Relaxed structures: CuGaO2

Biaxial strain was applied to CuGaO2 in the (001) plane. Positive strain is tensile. Indices refer to the conventional cell of the ordered crystal (Cmc21). The atoms and the rest of the lattice relaxed, so that the only stress is the imposed one.

CuGaO2 (Cmc21), +0.5% biaxial strain in the (001) plane, relaxed in rev-vdW-DF2 (VASP):
{"group": "Cmc2_1", "cell": {"a": 3.217, "b": 5.888, "c": 9.93}, "sites": [["Cu", "4a", 0, 0.2342, 0.205], ["Ga", "4a", 0, 0.0535, 0.9633], ["O", "4a", 0, 0.0689, 0.7783], ["O", "4a", 0, 0.3832, 0.0119]]}

CuGaO2 (Cmc21), +1% biaxial strain in the (001) plane, relaxed in rev-vdW-DF2 (VASP):
{"group": "Cmc2_1", "cell": {"a": 3.233, "b": 5.917, "c": 9.864}, "sites": [["Cu", "4a", 0, 0.2333, 0.2047], ["Ga", "4a", 0, 0.0532, 0.9642], ["O", "4a", 0, 0.0689, 0.7779], ["O", "4a", 0, 0.3834, 0.0117]]}

CuGaO2 (Cmc21), +1.5% biaxial strain in the (001) plane, relaxed in rev-vdW-DF2 (VASP):
{"group": "Cmc2_1", "cell": {"a": 3.249, "b": 5.946, "c": 9.805}, "sites": [["Cu", "4a", 0, 0.233, 0.2046], ["Ga", "4a", 0, 0.0525, 0.965], ["O", "4a", 0, 0.0684, 0.7775], ["O", "4a", 0, 0.3834, 0.0114]]}

CuGaO2 (Cmc21), +1.5% biaxial strain in the (001) plane, other dimensions held, relaxed in rev-vdW-DF2 (VASP):
{"group": "Cmc2_1", "cell": {"a": 3.249, "b": 5.946, "c": 9.997}, "sites": [["Cu", "4a", 0, 0.2357, 0.2054], ["Ga", "4a", 0, 0.0514, 0.963], ["O", "4a", 0, 0.0661, 0.7786], ["O", "4a", 0, 0.3815, 0.0115]]}
